Trigonal Mg2Hg2S3Se from first principles

This crystal was modelled from Pb2Sn2S3Se (R-3m; itself made from Pb4S3Se by substitution) by replacing Pb by Mg, then replacing Sn by Hg.

VASP relaxed the cell in r2SCAN, with PBE PAW potentials (Mg, S, Se, Hg), a 500 eV cutoff, Gaussian smearing of 0.1 eV. A copy was also relaxed with PBEsol (VASP), the machine-learned potential PET-OMat-S and MS0 (VASP).

Computing times, on virtual CPUs of a shared AMD EPYC server
Method | k-points | One run
r2SCAN (VASP) | 11×11×11 | 3.1 min on 16 CPUs
PBEsol (VASP) | 11×11×11 | 2.9 min on 4 CPUs
r2SCAN+rVV10 (VASP) | 11×11×11 | 9.3 min on 6 CPUs
MS0 (VASP) | 11×11×11 | 2.2 min on 8 CPUs
HSE06 (VASP) | 6×6×6 | 57 min on 16 CPUs
PET-OMat-S | n/a | under 1 s on 1 CPU
One run is the wall time to compute the 8-atom cell from scratch, at fixed geometry with those k-points, plus any analysis of its bands, orbitals and charges, which differs between methods.

A machine-learned potential finds that this structure, once disturbed, distorts and gains at least 54 meV per atom. The formation energy's elemental references include the S8 molecule. MS0 is the first meta-GGA “made simple”. The density of states is a broadened average over interpolated bands, and can be 20% or more from the value at the Fermi level itself.

The crystal is trigonal (R-3m). Its primitive cell in extended XYZ format, in Å:
8
Lattice="-1.9112 3.3103 0 1.9112 3.3103 0 -1.9112 -1.1034 -12.7036" pbc="T T T"
S 0 2.207 -3.453
S -1.911 1.103 -6.352
S -1.911 3.31 -9.251
Se 0 0 0
Hg -1.911 1.103 -10.938
Hg 0 4.414 -1.765
Mg -1.911 3.31 -4.882
Mg 0 2.207 -7.821

Method | Formation energy (eV/atom) | Volume per atom (Å³) | Density of states at E_F (states/eV per atom)
r2SCAN | −0.817 | 20.09 | 0.15
PBEsol | −0.726 | 19.66 | 0.21
PET-OMat-S | −0.661 | 20.56 | n/a
MS0 | −0.727 | 19.96 | 0.19

It has no band gap in r2SCAN, and the states at the Fermi level are mainly Se p and S p.

At 0 K, PET-OMat-S finds it unstable against strain.